Monoclinic Ag4Zr2Se3S3 from first principles

Ag4Zr2Se3S3 was modelled from Cu2ZrS3 (C2/m) by replacing 50% of the S by Se in an ordered pattern, then replacing Cu by Ag.

Our DFT code relaxed the cell in PBEsol, with our DFT code's soft PAW datasets, plane waves to 420 eV, Gaussian smearing of 0.02 eV. A copy was also relaxed with the hybrid HSE06 (our DFT code) and the hybrid PBEsol0+SOC (our DFT code).

Computing times, on virtual CPUs of a shared AMD EPYC server
Method | k-points | One run
PBEsol (our DFT code) | 6×4×6 | 98 s on 1 CPU
r2SCAN (our DFT code) | 6×4×6 | 2 min on 1 CPU
HSE06 (our DFT code) | 4×3×4 | 2.1 min on 2 CPUs
PBEsol0+SOC (our DFT code) | 4×3×4 | 4.1 min on 16 CPUs
HSE06 (VASP) | 3×2×3 | not given
One run is the wall time to compute the 12-atom cell from scratch, at fixed geometry with those k-points, plus any analysis of its bands, orbitals and charges, which differs between methods. Semilocal runs correct the energies, forces and stresses of HSE06 (our DFT code) and PBEsol0+SOC (our DFT code) for a coarse k-mesh, and a single run's time leaves them out.

The PBEsol0+SOC k-mesh misses a band edge, which was reached by a step of 0.12 eV along the PBEsol bands. The formation energy's elemental references include the S8 molecule. PBEsol0 is a global hybrid on PBEsol. The HSE06 k-mesh is coarse, which can put its gap about 0.05 eV off.

Band gap (eV): PBEsol gives 0.49, HSE06 gives 1.51, PBEsol0+SOC gives 1.84
Formation energy (eV/atom): PBEsol gives −0.739, HSE06 gives −0.880
Volume per atom (Å³): PBEsol gives 21.74, HSE06 gives 23.84, PBEsol0+SOC gives 22.08
Harmonic-mean electron mass (m_e): PBEsol gives 1.064, HSE06 gives 0.862

In PBEsol the gap is indirect; the conduction edge is mainly Zr d. VdW-DF2 in the program VASP disagrees on the volume per atom, giving 26.86 Å³.

At 0 K, PBEsol finds a vibration that is very soft or unstable.

The crystal is monoclinic (Cm). Its primitive cell in fractional coordinates:
a, b, c = 3.871, 6.976, 9.853 Å; α, β, γ = 90.07°, 101.33°, 90°
Se 0.0983 0.8442 0.1966
Se 0.8947 0.1756 0.7893
Se 0.7585 0.7997 0.517
S 0.233 0.1909 0.466
S 0.418 0.6604 0.8359
S 0.583 0.367 0.1659
Ag 0.0327 0.1933 0.0654
Ag 0.964 0.8388 0.9279
Ag 0.3182 0.4524 0.6364
Ag 0.7074 0.4669 0.4148
Zr 0.3446 0.9421 0.6892
Zr 0.6478 0.0687 0.2956